Relaxed structures: Sr3SSe2

One point defect at a time was put into Sr3SSe2: S vacancy; Se-on-S antisite; S interstitial. The perfect cell has 24 atoms. Its lattice was held, and the atoms relaxed.

A neutral S vacancy in Sr3SSe2 (P-3m1), 24-atom cell, relaxed in HSE06:
{"group": "P-3m1", "cell": {"a": 8.754, "c": 10.731}, "sites": [["S", "3f", 0, 0.5, 0.5], ["Se", "2d", "1/3", "2/3", 0.1705], ["Se", "6i", 0.1666, 0.3333, 0.8297], ["Sr", "1a", 0, 0, 0], ["Sr", "2d", "1/3", "2/3", 0.659], ["Sr", "3e", 0, 0.5, 0], ["Sr", "6i", 0.1674, 0.3349, 0.3402]]}

A neutral S vacancy in Sr3SSe2 (P-3m1), 24-atom cell, relaxed in PBEsol:
{"group": "P-3m1", "cell": {"a": 8.652, "c": 10.607}, "sites": [["S", "3f", 0, 0.5, 0.5], ["Se", "2d", "1/3", "2/3", 0.1708], ["Se", "6i", 0.1666, 0.3332, 0.8296], ["Sr", "1a", 0, 0, 0], ["Sr", "2d", "1/3", "2/3", 0.6589], ["Sr", "3e", 0, 0.5, 0], ["Sr", "6i", 0.1674, 0.3349, 0.3403]]}

A neutral S vacancy in Sr3SSe2 (P-3m1), 24-atom cell, relaxed in r2SCAN:
{"group": "P-3m1", "cell": {"a": 8.761, "c": 10.738}, "sites": [["S", "3f", 0, 0.5, 0.5], ["Se", "2d", "1/3", "2/3", 0.1705], ["Se", "6i", 0.1666, 0.3333, 0.8298], ["Sr", "1a", 0, 0, 0], ["Sr", "2d", "1/3", "2/3", 0.6592], ["Sr", "3e", 0, 0.5, 0], ["Sr", "6i", 0.1674, 0.3348, 0.3401]]}

A neutral Se-on-S antisite in Sr3SSe2 (P-3m1), 24-atom cell, relaxed in HSE06:
{"group": "P-3m1", "cell": {"a": 8.754, "c": 10.731}, "sites": [["S", "3f", 0, 0.5, 0.5], ["Se", "1b", 0, 0, 0.5], ["Se", "2d", "1/3", "2/3", 0.1682], ["Se", "6i", 0.1669, 0.3338, 0.8302], ["Sr", "1a", 0, 0, 0], ["Sr", "2d", "1/3", "2/3", 0.6592], ["Sr", "3e", 0, 0.5, 0], ["Sr", "6i", 0.1689, 0.3378, 0.3383]]}

A neutral Se-on-S antisite in Sr3SSe2 (P-3m1), 24-atom cell, relaxed in PBEsol:
{"group": "P-3m1", "cell": {"a": 8.652, "c": 10.607}, "sites": [["S", "3f", 0, 0.5, 0.5], ["Se", "1b", 0, 0, 0.5], ["Se", "2d", "1/3", "2/3", 0.1681], ["Se", "6i", 0.1669, 0.3337, 0.8301], ["Sr", "1a", 0, 0, 0], ["Sr", "2d", "1/3", "2/3", 0.6591], ["Sr", "3e", 0, 0.5, 0], ["Sr", "6i", 0.1689, 0.3378, 0.3384]]}

A neutral Se-on-S antisite in Sr3SSe2 (P-3m1), 24-atom cell, relaxed in r2SCAN:
{"group": "P-3m1", "cell": {"a": 8.761, "c": 10.738}, "sites": [["S", "3f", 0, 0.5, 0.5], ["Se", "1b", 0, 0, 0.5], ["Se", "2d", "1/3", "2/3", 0.1682], ["Se", "6i", 0.1669, 0.3338, 0.8303], ["Sr", "1a", 0, 0, 0], ["Sr", "2d", "1/3", "2/3", 0.6593], ["Sr", "3e", 0, 0.5, 0], ["Sr", "6i", 0.1688, 0.3376, 0.3382]]}

A neutral S interstitial in Sr3SSe2 (P-3m1), 24-atom cell, relaxed in HSE06:
{"group": "C2/m", "cell": {"a": 15.162, "b": 8.754, "c": 10.731, "beta": 90.0}, "sites": [["S", "2d", 0, 0.5, 0.5], ["S", "4f", 0.25, 0.25, 0.5], ["S", "4i", 0.0386, 0, 0.421], ["Se", "4i", 0.1665, 0, 0.1682], ["Se", "4i", 0.1772, 0.5, 0.1604], ["Se", "8j", 0.082, 0.2544, 0.8304], ["Sr", "2a", 0, 0, 0], ["Sr", "2b", 0, 0.5, 0], ["Sr", "4e", 0.25, 0.25, 0], ["Sr", "4i", 0.1556, 0, 0.6527], ["Sr", "4i", 0.1693, 0.5, 0.6608], ["Sr", "8j", 0.0922, 0.2778, 0.3277]]}

A neutral S interstitial in Sr3SSe2 (P-3m1), 24-atom cell, relaxed in PBEsol:
{"group": "C2/m", "cell": {"a": 14.986, "b": 8.652, "c": 10.607, "beta": 90.0}, "sites": [["S", "2d", 0, 0.5, 0.5], ["S", "4f", 0.25, 0.25, 0.5], ["S", "4i", 0.039, 0, 0.4189], ["Se", "4i", 0.1656, 0, 0.1696], ["Se", "4i", 0.178, 0.5, 0.1595], ["Se", "8j", 0.0821, 0.2544, 0.8303], ["Sr", "2a", 0, 0, 0], ["Sr", "2b", 0, 0.5, 0], ["Sr", "4e", 0.25, 0.25, 0], ["Sr", "4i", 0.155, 0, 0.6518], ["Sr", "4i", 0.1694, 0.5, 0.6607], ["Sr", "8j", 0.0922, 0.2793, 0.328]]}

A neutral S interstitial in Sr3SSe2 (P-3m1), 24-atom cell, relaxed in r2SCAN:
{"group": "C2/m", "cell": {"a": 15.174, "b": 8.761, "c": 10.738, "beta": 90.0}, "sites": [["S", "2d", 0, 0.5, 0.5], ["S", "4f", 0.25, 0.25, 0.5], ["S", "4i", 0.0388, 0, 0.4208], ["Se", "4i", 0.1666, 0, 0.1681], ["Se", "4i", 0.1772, 0.5, 0.1602], ["Se", "8j", 0.082, 0.2544, 0.8305], ["Sr", "2a", 0, 0, 0], ["Sr", "2b", 0, 0.5, 0], ["Sr", "4e", 0.25, 0.25, 0], ["Sr", "4i", 0.1555, 0, 0.6527], ["Sr", "4i", 0.1692, 0.5, 0.6609], ["Sr", "8j", 0.0922, 0.2779, 0.3275]]}
